Relaxed structures: InVO4

In InVO4, one In atom in 4 was replaced by Na or Hf. All runs used one cell of 24 atoms, in which the atoms and the lattice relaxed.

Na substituting for In in InVO4 (P2/c), 1 in 4, spin-polarized, relaxed in r2SCAN:
24
Lattice="-4.4912 0 -5.0992 4.9672 0 -5.1195 4.7292 -5.6735 -0.0102" pbc="T T T"
In 0.278 -1.12 -9.022
V 2.781 -4.005 -8.946
O 3.929 -5.054 -8.317
O 3.842 -2.312 -7.913
O 1.851 -3.468 -7.428
O 1.614 -0.721 -7.342
V 2.7 -1.778 -6.636
Na 5.027 -4.343 -6.397
O 3.751 -0.715 -5.756
O -1.019 -0.721 -5.431
O -1.256 -3.468 -5.345
O 1.346 -2.251 -5.282
O 3.372 -3.168 -5.025
O 6.212 -2.312 -4.88
O 1.332 -5.037 -4.617
O 6.125 -5.054 -4.477
V 2.543 -4.102 -3.837
In 0.317 -1.12 -3.752
O 3.754 -5.037 -3.057
O 1.714 -3.168 -2.649
O 3.741 -2.251 -2.392
O 1.335 -0.715 -1.918
In 4.789 -4.384 -1.287
V 2.386 -1.778 -1.038

Na substituting for In in InVO4 (P2/c), 1 in 4, spin-polarized, relaxed in PBEsol:
24
Lattice="-4.4591 0 -5.1033 4.9176 0 -5.1112 4.6883 -5.6595 -0.0039" pbc="T T T"
V 2.745 -3.964 -8.94
O 3.897 -5.028 -8.333
O 3.774 -2.307 -7.924
O 1.807 -3.442 -7.412
O 1.548 -0.716 -7.309
V 2.645 -1.765 -6.616
Na 4.975 -4.386 -6.388
O 3.725 -0.689 -5.764
O -0.975 -0.716 -5.459
O -1.234 -3.442 -5.356
O 1.428 -2.298 -5.211
O 3.422 -3.146 -5.041
O 6.176 -2.307 -4.852
O 1.35 -5.017 -4.592
O 6.053 -5.028 -4.443
In 4.702 -1.146 -3.907
V 2.516 -4.028 -3.832
In 0.331 -1.146 -3.758
O 3.682 -5.017 -3.073
O 1.61 -3.146 -2.624
O 3.605 -2.298 -2.453
O 1.307 -0.689 -1.901
In 4.746 -4.424 -1.281
V 2.387 -1.765 -1.049

Hf substituting for In in InVO4 (P2/c), 1 in 4, spin-polarized, relaxed in r2SCAN:
24
Lattice="-4.4923 0 -4.9307 4.9918 0 -4.9747 4.742 -5.559 -0.022" pbc="T T T"
V 2.808 -3.756 -8.678
In 0.422 -1.124 -8.666
O 4.034 -4.909 -7.94
O 3.796 -2.279 -7.617
O 1.708 -3.28 -7.222
O 1.51 -0.62 -6.863
Hf 5.054 -4.365 -6.213
V 2.645 -1.771 -6.207
O 3.815 -0.684 -5.525
O -0.885 -0.62 -5.519
O 3.665 -3.357 -5.166
O -1.083 -3.28 -5.16
O 1.626 -2.256 -4.752
O 6.313 -2.279 -4.809
O 6.074 -4.909 -4.485
O 1.44 -4.898 -4.432
V 2.558 -3.8 -3.725
In 0.202 -1.124 -3.716
O 3.677 -4.898 -3.019
O 3.491 -2.256 -2.699
O 1.452 -3.357 -2.285
O 1.301 -0.684 -1.926
In 4.804 -4.432 -1.26
V 2.472 -1.771 -1.244

Hf substituting for In in InVO4 (P2/c), 1 in 4, spin-polarized, relaxed in PBEsol:
24
Lattice="-4.4701 0 -4.9047 5.0052 0 -4.9831 4.7377 -5.5363 -0.0392" pbc="T T T"
V 2.837 -3.751 -8.671
In 0.483 -1.14 -8.644
O 4.01 -4.866 -7.931
O 3.823 -2.294 -7.602
O 1.737 -3.259 -7.247
O 1.519 -0.597 -6.83
Hf 5.072 -4.318 -6.219
V 2.664 -1.763 -6.185
O 3.838 -0.672 -5.51
O -0.85 -0.597 -5.53
O 3.668 -3.338 -5.18
O -1.068 -3.259 -5.112
O 6.322 -2.294 -4.836
O 1.629 -2.258 -4.747
O 6.134 -4.866 -4.507
O 1.427 -4.897 -4.412
V 2.569 -3.78 -3.728
In 0.186 -1.14 -3.716
O 3.712 -4.897 -3.043
O 3.51 -2.258 -2.708
O 1.471 -3.338 -2.275
O 1.301 -0.672 -1.945
In 4.805 -4.416 -1.275
V 2.475 -1.763 -1.27
